Relaxed structures: TiMoN2

In TiMoN2 at 4 GPa, every Ti atom was replaced by Zr or Hf. Each began in the structure of TiMoN2, and the atoms and the lattice relaxed at 4 GPa within its symmetry.

ZrMoN2 (P63/mmc), at 4 GPa, relaxed in PBEsol (GPAW):
{"group": "P6_3/mmc", "cell": {"a": 2.941, "c": 11.457}, "sites": [["Mo", "2a", 0, 0, 0], ["N", "4f", "1/3", "2/3", 0.1181], ["Zr", "2b", 0, 0, 0.25]]}

HfMoN2 (P63/mmc), at 4 GPa, relaxed in PBEsol (GPAW):
{"group": "P6_3/mmc", "cell": {"a": 2.927, "c": 11.456}, "sites": [["Hf", "2b", 0, 0, 0.25], ["Mo", "2a", 0, 0, 0], ["N", "4f", "1/3", "2/3", 0.1197]]}
